Relaxed structures: Hf4Co7Si6

In Hf4Co7Si6, one Co atom in 14 (6-fold site) was replaced by Al or Au. All runs used one cell of 34 atoms, in which the atoms and the lattice relaxed.

Hf4Co7Si6 (Im-3m), relaxed in r2SCAN (VASP):
{"group": "Im-3m", "cell": {"a": 7.634}, "sites": [["Co", "2a", 0, 0, 0], ["Co", "12d", 0, 0.25, 0.5], ["Hf", "8c", 0.25, 0.25, 0.25], ["Si", "12e", 0, 0, 0.3252]]}

Hf4Co7Si6 (Im-3m), relaxed in PBEsol (VASP):
{"group": "Im-3m", "cell": {"a": 7.609}, "sites": [["Co", "2a", 0, 0, 0], ["Co", "12d", 0, 0.25, 0.5], ["Hf", "8c", 0.25, 0.25, 0.25], ["Si", "12e", 0, 0, 0.3235]]}

Al substituting for Co (6-fold site) in Hf4Co7Si6 (Im-3m), 1 in 14, relaxed in r2SCAN (VASP):
{"group": "Pm-3m", "cell": {"a": 7.691}, "sites": [["Al", "1a", 0, 0, 0], ["Co", "1b", 0.5, 0.5, 0.5], ["Co", "12h", 0, 0.2513, 0.5], ["Hf", "8g", 0.2494, 0.2494, 0.2494], ["Si", "6e", 0, 0, 0.3385], ["Si", "6f", 0.1745, 0.5, 0.5]]}

Al substituting for Co (6-fold site) in Hf4Co7Si6 (Im-3m), 1 in 14, relaxed in PBEsol (VASP):
{"group": "Pm-3m", "cell": {"a": 7.668}, "sites": [["Al", "1a", 0, 0, 0], ["Co", "1b", 0.5, 0.5, 0.5], ["Co", "12h", 0, 0.2516, 0.5], ["Hf", "8g", 0.2493, 0.2493, 0.2493], ["Si", "6e", 0, 0, 0.3376], ["Si", "6f", 0.1765, 0.5, 0.5]]}

Au substituting for Co (6-fold site) in Hf4Co7Si6 (Im-3m), 1 in 14, relaxed in r2SCAN (VASP):
{"group": "Pm-3m", "cell": {"a": 7.692}, "sites": [["Au", "1a", 0, 0, 0], ["Co", "1b", 0.5, 0.5, 0.5], ["Co", "12h", 0, 0.2512, 0.5], ["Hf", "8g", 0.2521, 0.2521, 0.2521], ["Si", "6e", 0, 0, 0.3381], ["Si", "6f", 0.1739, 0.5, 0.5]]}

Au substituting for Co (6-fold site) in Hf4Co7Si6 (Im-3m), 1 in 14, relaxed in PBEsol (VASP):
{"group": "Pm-3m", "cell": {"a": 7.669}, "sites": [["Au", "1a", 0, 0, 0], ["Co", "1b", 0.5, 0.5, 0.5], ["Co", "12h", 0, 0.2516, 0.5], ["Hf", "8g", 0.2516, 0.2516, 0.2516], ["Si", "6e", 0, 0, 0.337], ["Si", "6f", 0.1762, 0.5, 0.5]]}
